Relaxed structures: Mn2GeSe4

In Mn2GeSe4, every Se atom was replaced by S or Te. Each began in the structure of Mn2GeSe4, and the atoms and the lattice relaxed within its symmetry.

Mn2GeSe4 (I-42m), spin-polarized, relaxed in LDA (CP2K):
{"group": "I-42m", "cell": {"a": 5.463, "c": 10.872}, "sites": [["Ge", "2a", 0, 0, 0], ["Mn", "4d", 0, 0.5, 0.25], ["Se", "8i", 0.2388, 0.2388, 0.3846]]}

Mn2GeS4 (I-42m), spin-polarized, relaxed in r2SCAN (our DFT code) (doubtful: it relaxed to a cell whose proportions differ from the given one's by over 8%):
{"group": "I-42m", "cell": {"a": 5.651, "c": 10.026}, "sites": [["Ge", "2a", 0, 0, 0], ["Mn", "4d", 0, 0.5, 0.25], ["S", "8i", 0.2357, 0.2357, 0.882]]}

Mn2GeS4 (I-42m), spin-polarized, relaxed in LDA (CP2K):
{"group": "I-42m", "cell": {"a": 5.167, "c": 10.292}, "sites": [["Ge", "2a", 0, 0, 0], ["Mn", "4d", 0, 0.5, 0.25], ["S", "8i", 0.2452, 0.2452, 0.3828]]}

Mn2GeTe4 (I-42m), spin-polarized, relaxed in r2SCAN (our DFT code) (doubtful: it relaxed to a cell whose proportions differ from the given one's by over 8%):
{"group": "I-42m", "cell": {"a": 6.324, "c": 11.61}, "sites": [["Ge", "2a", 0, 0, 0], ["Mn", "4d", 0, 0.5, 0.25], ["Te", "8i", 0.2492, 0.2492, 0.8831]]}

Mn2GeTe4 (I-42m), spin-polarized, relaxed in LDA (CP2K):
{"group": "I-42m", "cell": {"a": 5.883, "c": 11.831}, "sites": [["Ge", "2a", 0, 0, 0], ["Mn", "4d", 0, 0.5, 0.25], ["Te", "8i", 0.2329, 0.2329, 0.3833]]}

Mn2GeS4 (I-42m), held on the lattice of Mn2GeSe4, spin-polarized, relaxed in PBEsol (our DFT code):
{"group": "I-42m", "cell": {"a": 5.512, "c": 10.992}, "sites": [["Ge", "2a", 0, 0, 0], ["Mn", "4d", 0, 0.5, 0.25], ["S", "8i", 0.2333, 0.2333, 0.8753]]}

Mn2GeS4 (I-42m), held on the lattice of Mn2GeSe4, spin-polarized, relaxed in r2SCAN (our DFT code) (doubtful: it relaxed to a cell whose proportions differ from the given one's by over 8%):
{"group": "I-42m", "cell": {"a": 5.902, "c": 10.599}, "sites": [["Ge", "2a", 0, 0, 0], ["Mn", "4d", 0, 0.5, 0.25], ["S", "8i", 0.2199, 0.2199, 0.8761]]}

Mn2GeS4 (I-42m), held on the lattice of Mn2GeSe4, spin-polarized, relaxed in LDA (CP2K):
{"group": "I-42m", "cell": {"a": 5.46, "c": 10.878}, "sites": [["Ge", "2a", 0, 0, 0], ["Mn", "4d", 0, 0.5, 0.25], ["S", "8i", 0.2338, 0.2338, 0.8754]]}
